Monoclinic RbKOsO2F4 from first principles

This crystal was modelled from K2RuO2F4 (C2/m) by replacing Ru by Os, then replacing 50% of the K by Rb in an ordered pattern.

VASP relaxed the cell in HSE06, with PBE PAW potentials (O, F, K_sv, Rb_sv, Os), a 520 eV cutoff, Gaussian smearing of 0.02 eV, 25% exact exchange screened at 0.2 1/Å, and energies, forces and stresses corrected to twice the k-points along each axis by r2SCAN's change. A copy was also relaxed with r2SCAN (VASP).

Computing times, on virtual CPUs of a shared Intel Xeon server
Method | k-points | One run
HSE06 (VASP) | 4×4×4 | 19 min on 16 CPUs
r2SCAN (VASP) | 5×5×5 | 6 min on 2 CPUs
rSCAN (VASP) | 5×5×5 | 13 min on 1 CPU
mTASK (VASP) | 5×5×5 | 54 min on 1 CPU
DD-RSH-CAM (VASP) | 3×3×3 | 5 min on 8 CPUs
One run is the wall time to compute the 9-atom cell from scratch, at fixed geometry with those k-points, plus any analysis of its bands, orbitals and charges, which differs between methods. One run of DD-RSH-CAM (VASP) leaves out the run for its permittivity. Semilocal runs correct the energies, forces and stresses of HSE06 (VASP) for a coarse k-mesh, and a single run's time leaves them out.

Spin-orbit coupling is left out of the properties listed below, though the crystal holds Os. The HSE06 k-mesh is coarse, which can put its gap about 0.05 eV off.

The crystal is monoclinic (Cm). Its primitive cell in extended XYZ format, in Å:
9
Lattice="5.0257 -3.057 0.0019 5.0257 3.057 0.0019 -0.2011 0 4.8206" pbc="T T T"
O 1.278 0 1.163
O 8.566 0 3.659
F 5.748 -1.587 3.855
F 4.094 1.602 0.987
F 4.094 -1.602 0.987
F 5.748 1.587 3.855
Rb 3.256 0 3.357
K 6.622 0 1.433
Os 10.047 0 0.005

Method | Band gap (eV) | Formation energy (eV/atom) | Volume per atom (Å³)
HSE06 | 3.22 | −2.033 | 16.46
r2SCAN | 1.70 | −2.213 | 15.59

In HSE06 the valence edge is mainly Os d and F p; the conduction edge is mainly Os d and O p. In VASP, PBEsol gives a volume per atom of 15.67 Å³ (while in GPAW it gives 15.21 Å³). The hybrid DD-RSH-CAM in the program VASP disagrees on the band gap, giving 6.40 eV. Local-orbital LDA in the program SIESTA disagrees on the volume per atom, giving 14.10 Å³.

At 0 K, the machine-learned potential SevenNet-0 finds no imaginary vibration in a supercell of 72 atoms. Its HSE06 energy of mixing from K2OsO2F4 and Rb2OsO2F4 in the C2/m structure is +3 meV/atom.